Relaxed structures: Cu2Cd

In Cu2Cd, a fraction x of the Cu atoms was replaced by Ag. Every composition used one cell of 12 atoms with 8 of these sites, and the atoms and the lattice relaxed.

Ag2Cd (P63/mmc), unstable to distortion according to a learned potential, relaxed in PBE (GPAW):
{"group": "P6_3/mmc", "cell": {"a": 5.647, "c": 8.692}, "sites": [["Ag", "2a", 0, 0, 0], ["Ag", "6h", 0.1716, 0.3432, 0.75], ["Cd", "4f", "1/3", "2/3", 0.0622]]}
